Computed properties of CaMg3Zn (P21/m)

The starting structure is a calculated one from the Alexandria database (agm005849872).

Structure relaxed by r2SCAN in our DFT code. Also run on that structure: the hybrid HISS (our DFT code). Relaxed separately: PBEsol (our DFT code) and the machine-learned potential MACE-MPA-0.

Computing times, on virtual CPUs of a shared AMD EPYC server
Method | k-points | One run
r2SCAN (our DFT code) | 5×8×4 | 84 s on 1 CPU
r2SCAN (VASP) | 5×8×4 | not given
PBEsol (our DFT code) | 5×8×4 | 57 s on 1 CPU
r2SCAN+D3(BJ) (VASP) | 5×8×4 | not given
HISS (our DFT code) | 5×8×4 | 75 s on 6 CPUs
HSE06 (our DFT code) | 5×8×4 | 2.1 min on 6 CPUs
MACE-MPA-0 | n/a | under 1 s on 1 CPU
One run is the wall time to compute the 10-atom cell from scratch, at fixed geometry with those k-points, plus any analysis of its bands, orbitals and charges, which differs between methods.

HISS tends to make a metal's bands too wide and its moments too large, so a GGA is often nearer to measurement. HISS is a doubly range-separated hybrid on PBE, with exact exchange only at middle range. The density of states is a broadened average over interpolated bands, and can be 20% or more from the value at the Fermi level itself.

The crystal is monoclinic (P21/m). Its primitive cell in extended XYZ format, in Å:
10
Lattice="7.2983 0 0.0594 0 4.2719 0 -2.2839 0 7.8264" pbc="T T T"
Mg -0.78 3.204 5.042
Mg 5.794 1.068 2.843
Mg 3.635 3.204 3.745
Mg 1.379 1.068 4.141
Mg 4.544 3.204 0.819
Mg 0.471 1.068 7.067
Ca 0.959 3.204 1.392
Ca 4.055 1.068 6.494
Zn 1.891 3.204 5.905
Zn 3.124 1.068 1.981

Property | Method and value
Formation energy (eV/atom) | r2SCAN gives −0.118, PBEsol gives −0.111, MACE-MPA-0 gives −0.119
Volume per atom (Å³) | r2SCAN gives 24.46, PBEsol gives 24.02, MACE-MPA-0 gives 24.63
Bulk modulus (GPa) | MACE-MPA-0 gives 33
Density of states at E_F (states/eV per atom) | r2SCAN gives 0.48, PBEsol gives 0.52, HISS gives 0.41
Highest phonon at Γ (cm⁻¹) | PBEsol gives 263, MACE-MPA-0 gives 234

It has no band gap in r2SCAN. It has none in HISS or HSE06 either.

At 0 K, MACE-MPA-0 finds no imaginary vibration in a supercell of 20 atoms.